Relaxed structures: Ga4TeSe3

Biaxial strain was applied to Ga4TeSe3 in the (0001) plane. Positive strain is tensile. The atoms and the rest of the lattice relaxed, so that the only stress is the imposed one.

Ga4TeSe3 (P3m1), -1% biaxial strain in the (0001) plane, relaxed in PBE+D3(BJ):
{"group": "P3m1", "cell": {"a": 3.815, "c": 16.198}, "sites": [["Ga", "1b", "1/3", "2/3", 0.6782], ["Ga", "1b", "1/3", "2/3", 0.8292], ["Ga", "1c", "2/3", "1/3", 0.1676], ["Ga", "1c", "2/3", "1/3", 0.3179], ["Se", "1b", "1/3", "2/3", 0.096], ["Se", "1c", "2/3", "1/3", 0.6065], ["Se", "1c", "2/3", "1/3", 0.9004], ["Te", "1b", "1/3", "2/3", 0.4042]]}

Ga4TeSe3 (P3m1), -2% biaxial strain in the (0001) plane, relaxed in PBE+D3(BJ):
{"group": "P3m1", "cell": {"a": 3.776, "c": 16.281}, "sites": [["Ga", "1b", "1/3", "2/3", 0.6786], ["Ga", "1b", "1/3", "2/3", 0.8287], ["Ga", "1c", "2/3", "1/3", 0.1681], ["Ga", "1c", "2/3", "1/3", 0.3175], ["Se", "1b", "1/3", "2/3", 0.0958], ["Se", "1c", "2/3", "1/3", 0.6062], ["Se", "1c", "2/3", "1/3", 0.9007], ["Te", "1b", "1/3", "2/3", 0.4046]]}

Ga4TeSe3 (P3m1), -3% biaxial strain in the (0001) plane, relaxed in PBE+D3(BJ):
{"group": "P3m1", "cell": {"a": 3.738, "c": 16.361}, "sites": [["Ga", "1b", "1/3", "2/3", 0.6789], ["Ga", "1b", "1/3", "2/3", 0.8282], ["Ga", "1c", "2/3", "1/3", 0.1686], ["Ga", "1c", "2/3", "1/3", 0.3171], ["Se", "1b", "1/3", "2/3", 0.0956], ["Se", "1c", "2/3", "1/3", 0.6058], ["Se", "1c", "2/3", "1/3", 0.9009], ["Te", "1b", "1/3", "2/3", 0.4049]]}

Ga4TeSe3 (P3m1), -3% biaxial strain in the (0001) plane, other dimensions held, relaxed in PBE+D3(BJ):
{"group": "P3m1", "cell": {"a": 3.738, "c": 16.113}, "sites": [["Ga", "1b", "1/3", "2/3", 0.6782], ["Ga", "1b", "1/3", "2/3", 0.8293], ["Ga", "1c", "2/3", "1/3", 0.1675], ["Ga", "1c", "2/3", "1/3", 0.3178], ["Se", "1b", "1/3", "2/3", 0.0936], ["Se", "1c", "2/3", "1/3", 0.6042], ["Se", "1c", "2/3", "1/3", 0.9028], ["Te", "1b", "1/3", "2/3", 0.4067]]}
